Relaxed structures: Mg4Ag3

Films of Mg4Ag3 with (100) faces were cut to different thicknesses. Each has the bulk's composition, and bare surfaces. The in-plane lattice was held at the bulk's, and all atoms relaxed.

Mg4Ag3 (I4/mmm), relaxed in PBEsol:
{"group": "I4/mmm", "cell": {"a": 3.314, "c": 23.352}, "sites": [["Ag", "2a", 0, 0, 0], ["Ag", "4e", 0, 0, 0.1391], ["Mg", "4e", 0, 0, 0.2941], ["Mg", "4e", 0, 0, 0.4308]]}

The (100) surface of Mg4Ag3 (I4/mmm), 5.0 Å film, relaxed in r2SCAN:
21
Lattice="23.4471 0 0 0 3.3337 0 0 0 16.3134" pbc="T T F"
Mg 5.031 1.667 6.395
Mg 18.416 1.667 6.395
Mg 1.757 1.667 6.649
Ag 8.495 1.667 6.559
Ag 11.724 1.667 6.558
Ag 14.952 1.667 6.559
Mg 21.69 1.667 6.649
Ag 0 0 8.157
Ag 3.573 0 8.157
Mg 6.906 0 8.157
Mg 10.113 0 8.157
Mg 13.334 0 8.157
Mg 16.542 0 8.157
Ag 19.874 0 8.157
Mg 1.757 1.667 9.664
Mg 21.69 1.667 9.664
Ag 8.495 1.667 9.754
Ag 11.724 1.667 9.755
Ag 14.952 1.667 9.754
Mg 5.031 1.667 9.919
Mg 18.416 1.667 9.919

The (100) surface of Mg4Ag3 (I4/mmm), 5.0 Å film, relaxed in PBEsol:
21
Lattice="23.3524 0 0 0 3.3136 0 0 0 16.3134" pbc="T T F"
Mg 5.036 1.657 6.359
Mg 18.317 1.657 6.359
Ag 8.46 1.657 6.578
Ag 11.676 1.657 6.58
Ag 14.892 1.657 6.578
Mg 1.77 1.657 6.658
Mg 21.583 1.657 6.658
Ag 0 0 8.157
Ag 3.613 0 8.157
Mg 6.873 0 8.157
Mg 10.074 0 8.157
Mg 13.279 0 8.157
Mg 16.48 0 8.157
Ag 19.74 0 8.157
Mg 1.77 1.657 9.656
Ag 8.46 1.657 9.735
Ag 11.676 1.657 9.733
Ag 14.892 1.657 9.735
Mg 21.583 1.657 9.656
Mg 5.036 1.657 9.955
Mg 18.317 1.657 9.955

The (100) surface of Mg4Ag3 (I4/mmm), 6.6 Å film, relaxed in r2SCAN:
28
Lattice="23.4471 0 0 0 3.3337 0 0 0 17.9701" pbc="T T F"
Mg 1.788 1.667 6.129
Mg 21.659 1.667 6.129
Mg 5.348 1.667 6.438
Mg 18.099 1.667 6.438
Ag 8.752 1.667 6.934
Ag 14.695 1.667 6.934
Ag 11.724 1.667 7.112
Ag 0 0 7.436
Ag 3.463 0 7.606
Ag 19.985 0 7.606
Mg 7.046 0 8.357
Mg 16.401 0 8.357
Mg 10.142 0 8.741
Mg 13.305 0 8.741
Mg 1.582 1.667 9.23
Mg 21.866 1.667 9.23
Mg 4.678 1.667 9.614
Mg 18.769 1.667 9.614
Ag 8.261 1.667 10.364
Ag 15.186 1.667 10.364
Ag 11.724 1.667 10.534
Ag 0 0 10.858
Ag 2.971 0 11.036
Ag 20.476 0 11.036
Mg 6.375 0 11.532
Mg 17.072 0 11.532
Mg 9.935 0 11.841
Mg 13.512 0 11.841

The (100) surface of Mg4Ag3 (I4/mmm), 6.6 Å film, relaxed in PBEsol:
28
Lattice="23.3524 0 0 0 3.3136 0 0 0 17.9701" pbc="T T F"
Mg 1.791 1.657 6.096
Mg 21.561 1.657 6.096
Mg 5.363 1.657 6.432
Mg 17.99 1.657 6.432
Ag 8.742 1.657 6.986
Ag 14.61 1.657 6.986
Ag 11.676 1.657 7.174
Ag 0 0 7.408
Ag 3.457 0 7.589
Ag 19.895 0 7.589
Mg 7.03 0 8.38
Mg 16.322 0 8.38
Mg 10.103 0 8.787
Mg 13.249 0 8.787
Mg 1.573 1.657 9.184
Mg 21.779 1.657 9.184
Mg 4.646 1.657 9.59
Mg 18.707 1.657 9.59
Ag 8.219 1.657 10.381
Ag 15.133 1.657 10.381
Ag 11.676 1.657 10.563
Ag 0 0 10.796
Ag 2.934 0 10.985
Ag 20.418 0 10.985
Mg 6.314 0 11.538
Mg 17.039 0 11.538
Mg 9.885 0 11.875
Mg 13.468 0 11.875

The (100) surface of Mg4Ag3 (I4/mmm), 8.3 Å film, relaxed in r2SCAN:
35
Lattice="23.4471 0 0 0 3.3337 0 0 0 19.6268" pbc="T T F"
Mg 5.027 1.667 6.387
Mg 18.421 1.667 6.387
Ag 8.5 1.667 6.541
Ag 11.724 1.667 6.547
Ag 14.947 1.667 6.541
Mg 1.663 1.667 6.612
Mg 21.784 1.667 6.612
Ag 3.442 0 7.975
Ag 20.005 0 7.975
Ag 0 0 8.15
Mg 6.904 0 8.118
Mg 10.112 0 8.141
Mg 13.335 0 8.141
Mg 16.543 0 8.118
Mg 1.725 1.667 9.813
Mg 4.858 1.667 9.813
Ag 8.447 1.667 9.813
Ag 11.724 1.667 9.813
Ag 15 1.667 9.813
Mg 18.589 1.667 9.813
Mg 21.722 1.667 9.813
Ag 0 0 11.477
Mg 6.904 0 11.509
Mg 10.112 0 11.486
Mg 13.335 0 11.486
Mg 16.543 0 11.509
Ag 3.442 0 11.652
Ag 20.005 0 11.652
Mg 1.663 1.667 13.014
Mg 21.784 1.667 13.014
Ag 8.5 1.667 13.086
Ag 11.724 1.667 13.08
Ag 14.947 1.667 13.086
Mg 5.027 1.667 13.24
Mg 18.421 1.667 13.24

The (100) surface of Mg4Ag3 (I4/mmm), 8.3 Å film, relaxed in PBEsol:
35
Lattice="23.3524 0 0 0 3.3136 0 0 0 19.6268" pbc="T T F"
Mg 4.997 1.657 6.386
Mg 18.356 1.657 6.386
Mg 1.65 1.657 6.63
Ag 8.506 1.657 6.56
Ag 11.676 1.657 6.575
Ag 14.847 1.657 6.56
Mg 21.702 1.657 6.63
Ag 3.434 0 7.997
Ag 19.918 0 7.997
Mg 6.894 0 8.105
Mg 16.459 0 8.105
Ag 0 0 8.194
Mg 10.076 0 8.153
Mg 13.277 0 8.153
Mg 1.737 1.657 9.813
Mg 4.857 1.657 9.813
Ag 8.41 1.657 9.813
Ag 11.676 1.657 9.813
Ag 14.943 1.657 9.813
Mg 18.495 1.657 9.813
Mg 21.616 1.657 9.813
Ag 0 0 11.433
Mg 6.894 0 11.522
Mg 10.076 0 11.474
Mg 13.277 0 11.474
Mg 16.459 0 11.522
Ag 3.434 0 11.63
Ag 19.918 0 11.63
Mg 1.65 1.657 12.997
Mg 21.702 1.657 12.997
Ag 8.506 1.657 13.067
Ag 11.676 1.657 13.052
Ag 14.847 1.657 13.067
Mg 4.997 1.657 13.241
Mg 18.356 1.657 13.241
